Hf2Zr2S4TeSe3 (P1)

This crystal was modelled from HfSnS2Se2 (C2; itself made from SnS2 by substitution) by replacing Sn by Zr, then rearranging the S and Se atoms into a pattern of space group C2, then replacing 25% of the Se by Te in an ordered pattern.

How was it computed?
PBEsol: plane-wave DFT (VASP), gave the structure
HSE06: hybrid DFT (VASP), at the PBEsol geometry
rSCAN: meta-GGA DFT (GPAW), at the PBEsol geometry

Computing times, on virtual CPUs of a shared server
Method | k-points | One run
PBEsol (VASP) | 4×4×3 | not given
rSCAN (GPAW) | 4×4×3 | 25 min on 8 CPUs
HSE06 (VASP) | 2×2×2 | not given
One run is the wall time to compute the 12-atom cell from scratch, at fixed geometry with those k-points, plus any analysis of its bands, orbitals and charges, which differs between methods.

Spin-orbit coupling is left out of the properties listed below, though the crystal holds Te. The formation energy's elemental references include the S8 molecule.

What does the calculation predict?
Method | Band gap (eV) | Formation energy (eV/atom) | Volume per atom (Å³) | Harmonic-mean electron mass (m_e)
PBEsol | 1.29 | −1.001 | 30.84 | 1.131
HSE06 | 2.03 | n/a | n/a | n/a
rSCAN | 1.55 | n/a | n/a | 1.106

In PBEsol the gap is indirect; the valence edge is mainly Te p and Se p; the conduction edge is mainly Zr d and Hf d. Local-orbital LDA in the program SIESTA disagrees on the volume per atom, giving 27.32 Å³. The machine-learned potential PET-OMAD-S has no result, as its cell changes shape by over a third as it relaxes.

Where are the atoms?
Triclinic, P1 (No. 1), with a = 6.758 Å, b = 6.760 Å, c = 8.377 Å, α = 89.7°, β = 89.8°, γ = 75.3°
S (0.626, 0.614, 0.735), (0.616, 0.623, 0.264), (0.132, 0.618, 0.509), (0.612, 0.132, 0.498)
Te (0.101, 0.137, 0.271)
Se (0.130, 0.114, 0.740), (0.613, 0.121, 0.990), (0.122, 0.613, 0.002)
Zr (0.993, 0.498, 0.743), (0.517, 0.990, 0.257)
Hf (0.993, 0.993, 0.990), (0.495, 0.496, 0.501)